Crystal record: Ba2La2CuAgO8 (Amm2)

Ba2La2CuAgO8 was built from BaLaCuO4 (I4mm) by replacing 50% of the Cu by Ag in an ordered pattern.

We optimised the atoms and lattice with plane-wave r2SCAN in VASP, keeping the symmetry. For comparison we relaxed it with PBEsol (VASP) and the machine-learned potential SevenNet-l3i5.

Computing times, on virtual CPUs of a shared Intel Xeon server
Method | k-points | One run
r2SCAN (VASP) | 6×6×6 | not given
r2SCAN (GPAW) | 6×6×6 | 20 min on 8 CPUs
PBEsol (VASP) | 6×6×6 | not given
mBEEF (VASP) | 6×6×6 | not given
SevenNet-l3i5 | n/a | under 1 s on 1 CPU
PBEsol+DMFT (w2dynamics) | 6×6×6 | not given
One run is the wall time to compute the 14-atom cell from scratch, at fixed geometry with those k-points, plus any analysis of its bands, orbitals and charges, which differs between methods. DMFT's k-points and times are for primitive cells, which can have fewer atoms, and one run covers its bands and all the iterations of its loop.

The density of states is a broadened average over interpolated bands, and can be 20% or more from the value at the Fermi level itself.

The crystal is orthorhombic (Amm2). Its primitive cell in extended XYZ format, in Å:
14
Lattice="-3.9713 3.9713 0 -3.9845 -3.9845 0 1.9922 1.9922 6.5427" pbc="T T T"
O 0 0 5.941
O -3.978 -0.007 6.037
O -1.986 1.986 3.986
O -1.992 -1.992 4.015
O -4.067 1.967 2.033
O -3.889 -1.981 2.033
O -5.952 0.082 2.033
O -2.004 -0.095 2.033
Ag -1.986 1.986 1.811
Cu -1.992 -1.992 1.987
Ba -1.992 -1.992 6.54
Ba -1.986 1.986 6.53
La 0 0 3.683
La -3.978 -0.007 3.661

At 0 K, SevenNet-l3i5 finds it unstable, with imaginary vibration at the zone centre (down to 72i cm⁻¹). Its r2SCAN energy of mixing from BaLaCuO4 and BaLaAgO4 in the I4mm structure is −8 meV/atom.

Method | Formation energy (eV/atom) | Volume per atom (Å³) | Density of states within 0.4 eV of E_F (states/eV per atom)
r2SCAN | −2.349 | 14.79 | 0.25
PBEsol | −2.199 | 14.40 | 0.25
SevenNet-l3i5 | −2.068 | 15.36 | n/a

It has no band gap in r2SCAN, and the states at the Fermi level are mainly O p and Ag d. The hybrid HSE06 in the program VASP has no result, as it failed a test of convergence. Dynamical mean-field theory (PBEsol+DMFT in w2dynamics; U = 9.4 eV and J = 0.98 eV on Cu d; a static U of 8 eV on O p; no 4f states) describes the paramagnet at 600 K. Such results depend on U and J, and a gap is typically 0.6 eV off. The paramagnet is an insulator, whose states are 16% Cu d just below the gap and 2% just above. It has a gap of about 0.4 eV and no large unscreened d moment.